Relaxed structures: MgZn3S3Se

One point defect at a time was put into MgZn3S3Se: Zn vacancy (next to 3 S and 1 Se); Mg-on-Zn antisite (next to 3 S and 1 Se); Zn vacancy (next to 4 S). The perfect cell has 32 atoms. Its lattice was held, and the atoms relaxed.

MgZn3S3Se (R3m), relaxed in revTPSS (VASP):
{"group": "R3m", "cell": {"a": 3.899, "c": 38.269}, "sites": [["Mg", "3a", 0, 0, 0.7508], ["S", "3a", 0, 0, 0.1865], ["S", "3a", 0, 0, 0.4399], ["S", "3a", 0, 0, 0.6867], ["Se", "3a", 0, 0, 0.937], ["Zn", "3a", 0, 0, 0.0008], ["Zn", "3a", 0, 0, 0.2473], ["Zn", "3a", 0, 0, 0.5009]]}

A neutral Zn vacancy (next to 3 S and 1 Se) in MgZn3S3Se (R3m), 32-atom cell, spin-polarized, relaxed in PBEsol (VASP):
{"group": "R3m", "cell": {"a": 7.774, "c": 38.183}, "sites": [["Mg", "3a", 0, 0, 0.7497], ["Mg", "9b", 0.1677, 0.3355, 0.0827], ["S", "3a", 0, 0, 0.1863], ["S", "3a", 0, 0, 0.441], ["S", "3a", 0, 0, 0.6852], ["S", "9b", 0.1668, 0.3336, 0.7729], ["S", "9b", 0.1675, 0.335, 0.0191], ["S", "9b", 0.1676, 0.3353, 0.5203], ["Se", "3a", 0, 0, 0.9445], ["Se", "9b", 0.1678, 0.3355, 0.2704], ["Zn", "3a", 0, 0, 0.2468], ["Zn", "3a", 0, 0, 0.5014], ["Zn", "9b", 0.0002, 0.5001, 0.5], ["Zn", "9b", 0.0083, 0.5041, 0.0021], ["Zn", "9b", 0.1753, 0.3506, 0.5806]]}

A neutral Mg-on-Zn antisite (next to 3 S and 1 Se) in MgZn3S3Se (R3m), 32-atom cell, relaxed in PBEsol (VASP):
{"group": "R3m", "cell": {"a": 7.774, "c": 38.183}, "sites": [["Mg", "3a", 0, 0, 0.0006], ["Mg", "3a", 0, 0, 0.7506], ["Mg", "9b", 0.1675, 0.335, 0.0847], ["S", "3a", 0, 0, 0.1866], ["S", "3a", 0, 0, 0.4407], ["S", "3a", 0, 0, 0.6864], ["S", "9b", 0.0003, 0.5001, 0.4401], ["S", "9b", 0.0007, 0.5003, 0.1862], ["S", "9b", 0.1714, 0.3427, 0.0209], ["Se", "3a", 0, 0, 0.9345], ["Se", "9b", 0.1668, 0.3335, 0.2703], ["Zn", "3a", 0, 0, 0.2472], ["Zn", "3a", 0, 0, 0.5011], ["Zn", "9b", 0.0005, 0.5002, 0.0009], ["Zn", "9b", 0.0023, 0.5011, 0.2466], ["Zn", "9b", 0.1667, 0.3334, 0.8343]]}

A neutral Zn vacancy (next to 4 S) in MgZn3S3Se (R3m), 32-atom cell, spin-polarized, relaxed in PBEsol (VASP):
{"group": "R3m", "cell": {"a": 7.774, "c": 38.183}, "sites": [["Mg", "3a", 0, 0, 0.2515], ["Mg", "9b", 0.1726, 0.3453, 0.5856], ["S", "3a", 0, 0, 0.1865], ["S", "3a", 0, 0, 0.6857], ["S", "3a", 0, 0, 0.9436], ["S", "9b", 0.1669, 0.3339, 0.5202], ["S", "9b", 0.1675, 0.335, 0.273], ["S", "9b", 0.1695, 0.339, 0.0195], ["Se", "3a", 0, 0, 0.4377], ["Se", "9b", 0.1668, 0.3335, 0.7702], ["Zn", "3a", 0, 0, 0.5023], ["Zn", "3a", 0, 0, 0.7456], ["Zn", "9b", 0.0008, 0.5004, 0.5015], ["Zn", "9b", 0.0054, 0.5027, 0.0005], ["Zn", "9b", 0.1673, 0.3347, 0.0782]]}

A neutral Zn vacancy (next to 4 S) in MgZn3S3Se (R3m), 32-atom cell, spin-polarized, relaxed in revTPSS (VASP):
{"group": "R3m", "cell": {"a": 7.799, "c": 38.269}, "sites": [["Mg", "3a", 0, 0, 0.7514], ["Mg", "9b", 0.1724, 0.3449, 0.0857], ["S", "3a", 0, 0, 0.1856], ["S", "3a", 0, 0, 0.4433], ["S", "3a", 0, 0, 0.6866], ["S", "9b", 0.167, 0.3339, 0.0204], ["S", "9b", 0.1674, 0.3347, 0.7728], ["S", "9b", 0.1685, 0.337, 0.5194], ["Se", "3a", 0, 0, 0.9377], ["Se", "9b", 0.1668, 0.3335, 0.2703], ["Zn", "3a", 0, 0, 0.0025], ["Zn", "3a", 0, 0, 0.2456], ["Zn", "9b", 0.0009, 0.5004, 0.0015], ["Zn", "9b", 0.0062, 0.5031, 0.5004], ["Zn", "9b", 0.1674, 0.3347, 0.5782]]}
